Relaxed structures: In3GaSe2S2

Biaxial strain was applied to In3GaSe2S2 in the (0001) plane. Positive strain is tensile. The atoms and the rest of the lattice relaxed, so that the only stress is the imposed one.

In3GaSe2S2 (R3m), +1% biaxial strain in the (0001) plane, relaxed in PBE+D3(BJ) (VASP):
{"group": "R3m", "cell": {"a": 3.92, "c": 48.207}, "sites": [["Ga", "3a", 0, 0, 0.4422], ["In", "3a", 0, 0, 0.0004], ["In", "3a", 0, 0, 0.4967], ["In", "3a", 0, 0, 0.9425], ["S", "3a", 0, 0, 0.0893], ["S", "3a", 0, 0, 0.585], ["Se", "3a", 0, 0, 0.1912], ["Se", "3a", 0, 0, 0.695]]}

In3GaSe2S2 (R3m), +2% biaxial strain in the (0001) plane, relaxed in PBE+D3(BJ) (VASP):
{"group": "R3m", "cell": {"a": 3.959, "c": 47.838}, "sites": [["Ga", "3a", 0, 0, 0.4419], ["In", "3a", 0, 0, 0.0007], ["In", "3a", 0, 0, 0.4969], ["In", "3a", 0, 0, 0.9423], ["S", "3a", 0, 0, 0.0893], ["S", "3a", 0, 0, 0.5851], ["Se", "3a", 0, 0, 0.1911], ["Se", "3a", 0, 0, 0.695]]}

In3GaSe2S2 (R3m), +3% biaxial strain in the (0001) plane, relaxed in PBE+D3(BJ) (VASP):
{"group": "R3m", "cell": {"a": 3.997, "c": 47.469}, "sites": [["Ga", "3a", 0, 0, 0.5583], ["In", "3a", 0, 0, 0.058], ["In", "3a", 0, 0, 0.5029], ["In", "3a", 0, 0, 0.9991], ["S", "3a", 0, 0, 0.4149], ["S", "3a", 0, 0, 0.9106], ["Se", "3a", 0, 0, 0.305], ["Se", "3a", 0, 0, 0.8089]]}

In3GaSe2S2 (R3m), +3% biaxial strain in the (0001) plane, other dimensions held, relaxed in PBE+D3(BJ) (VASP):
{"group": "R3m", "cell": {"a": 3.997, "c": 48.56}, "sites": [["Ga", "3a", 0, 0, 0.5576], ["In", "3a", 0, 0, 0.0575], ["In", "3a", 0, 0, 0.5032], ["In", "3a", 0, 0, 0.9997], ["S", "3a", 0, 0, 0.4141], ["S", "3a", 0, 0, 0.9097], ["Se", "3a", 0, 0, 0.3061], ["Se", "3a", 0, 0, 0.8097]]}
